Relaxed structures: USbTe

In USbTe, one U atom in 8 was replaced by Hf or Re. All runs used one cell of 24 atoms, in which the atoms and the lattice relaxed.

Re substituting for U in USbTe (P4/nmm), 1 in 8, spin-polarized, relaxed in PBEsol:
24
Lattice="0 8.4153 0.0928 -8.5065 0 0 4.2532 4.3052 8.8884" pbc="T T T"
Sb -6.471 2.07 0.043
Sb -2.064 2.07 0.043
Sb -4.267 8.575 0.472
U -6.375 4.202 2.36
U -2.16 4.202 2.36
U -6.47 8.392 2.609
U -2.064 8.392 2.609
Te -4.267 2.09 3.245
Te -0.014 2.147 3.306
Te -0.014 6.224 3.321
Te -4.267 6.279 3.302
Te -2.206 4.201 5.543
Te 2.178 4.201 5.543
Te -2.076 8.394 5.753
Te 2.048 8.394 5.753
U -4.267 6.344 6.475
U -4.267 10.461 6.485
U -0.014 6.092 6.583
Re -0.014 3.458 6.887
Sb -1.996 10.666 8.793
Sb 1.967 10.666 8.793
Sb -0.014 8.405 8.865
Sb -4.267 8.539 8.891
Sb 4.239 12.605 8.979
